Relaxed structures: TiZrNTe2

Biaxial strain was applied to a sheet of TiZrNTe2 in its plane. Positive strain is tensile. Only the atoms relaxed in the strained cells.

A sheet of TiZrNTe2, -0.75% biaxial strain in its plane, relaxed in PBEsol:
5
Lattice="3.3338 0 0 -1.6669 2.8872 0 0 0 19.3954" pbc="T T F"
Te 0 1.925 6.497
Ti 1.667 0.962 8.512
N 0 0 9.493
Zr 0 1.925 10.69
Te 1.667 0.962 12.9

A sheet of TiZrNTe2, +0.75% biaxial strain in its plane, relaxed in PBEsol:
5
Lattice="3.3842 0 0 -1.6921 2.9308 0 0 0 19.3954" pbc="T T F"
Te 0 1.954 6.525
Ti 1.692 0.977 8.524
N 0 0 9.502
Zr 0 1.954 10.676
Te 1.692 0.977 12.865

A sheet of TiZrNTe2, +1.5% biaxial strain in its plane, relaxed in PBEsol:
5
Lattice="3.4094 0 0 -1.7047 2.9526 0 0 0 19.3954" pbc="T T F"
Te 0 1.968 6.539
Ti 1.705 0.984 8.529
N 0 0 9.508
Zr 0 1.968 10.669
Te 1.705 0.984 12.847
